Computed properties of Nb4Ga3 (I4/mmm)

This crystal was derived from V4Al3 (I4/mmm) by replacing V by Nb, then replacing Al by Ga.

Method
The geometry is from r2SCAN (VASP, 450 eV cutoff) under symmetry constraints. Values from PBEsol (VASP) and the machine-learned potential PET-OMat-S follow a separate relaxation.

Computing times, on virtual CPUs of a shared Intel Xeon server
Method | k-points | One run
r2SCAN (VASP) | 11×11×11 | not given
PBEsol (VASP) | 11×11×11 | not given
PET-OMat-S | n/a | under 1 s on 1 CPU
PBEsol+DMFT (w2dynamics) | 10×10×10 | 19 min on 8 CPUs
One run is the wall time to compute the 7-atom cell from scratch, at fixed geometry with those k-points, plus any analysis of its bands, orbitals and charges, which differs between methods. DMFT's k-points and times are for primitive cells, which can have fewer atoms, and one run covers its bands and all the iterations of its loop.

The density of states is a broadened average over interpolated bands, and can be 20% or more from the value at the Fermi level itself.

Structure
The crystal is tetragonal (I4/mmm). Its primitive cell in extended XYZ format, in Å:
7
Lattice="0 -3.4575 0 -3.4575 0 0 1.7287 -1.7287 -10.0259" pbc="T T T"
Ga 0 0 0
Ga -1.729 -1.729 -4.295
Ga 0 -3.457 -5.73
Nb -1.729 -1.729 -7.149
Nb 0 -3.457 -2.877
Nb -1.729 -1.729 -1.517
Nb 0 -3.457 -8.509

Stability
At 0 K, PET-OMat-S finds no imaginary vibration in a supercell of 28 atoms.

Properties
Property | Method and value
Formation energy (eV/atom) | r2SCAN gives −0.199, PBEsol gives −0.191, PET-OMat-S gives −0.157
Volume per atom (Å³) | r2SCAN gives 17.12, PBEsol gives 16.72, PET-OMat-S gives 17.46
Bulk modulus (GPa) | PET-OMat-S gives 135
Density of states at E_F (states/eV per atom) | r2SCAN gives 0.73, PBEsol gives 0.84

It has no band gap in r2SCAN, and the states at the Fermi level are mainly Nb d. Dynamical mean-field theory (PBEsol+DMFT in w2dynamics; U = 3 eV and J = 0.48 eV on Nb d) describes the paramagnet at 600 K. Such results depend on U and J. The paramagnet is a Fermi liquid. It has a mass enhancement of 1.1 and no large unscreened d moment.